Computed properties of LuMg2 (Fd-3m)

This crystal was modelled from CeFe2 (Fd-3m) by replacing Fe by Al, then replacing Al by Mg, then replacing Ce by Lu.

We optimised the atoms and lattice with plane-wave PBEsol in VASP, keeping the symmetry. For comparison we relaxed it with the machine-learned potential MACE-MPA-0.

Computing times, on virtual CPUs of a shared server
Method | k-points | One run
PBEsol (VASP) | 8×8×8 | 68 s on 1 CPU
MACE-MPA-0 | n/a | under 1 s on 1 CPU
One run is the wall time to compute the 6-atom cell from scratch, at fixed geometry with those k-points, plus any analysis of its bands, orbitals and charges, which differs between methods.

The density of states is a broadened average over interpolated bands, and can be 20% or more from the value at the Fermi level itself.

The crystal is cubic (Fd-3m). Its primitive cell in JSON:
{"lattice_angstrom": [[0.0, 4.1745, 4.1745], [4.1745, 0.0, 4.1745], [4.1745, 4.1745, 0.0]], "species": ["Mg", "Mg", "Mg", "Mg", "Lu", "Lu"], "fractional": [[0.125, 0.125, 0.625], [0.125, 0.625, 0.125], [0.125, 0.125, 0.125], [0.625, 0.125, 0.125], [0.75, 0.75, 0.75], [0.5, 0.5, 0.5]]}

At 0 K, PBEsol finds no imaginary vibration at the zone centre.

Property | PBEsol | MACE-MPA-0
Formation energy (eV/atom) | −0.017 | −0.031
Volume per atom (Å³) | 24.25 | 25.08
Bulk modulus (GPa) | n/a | 41
Density of states at E_F (states/eV per atom) | 0.94 | n/a
Highest phonon at Γ (cm⁻¹) | 365 | 304

It has no band gap in PBEsol, and the states at the Fermi level are mainly Lu d.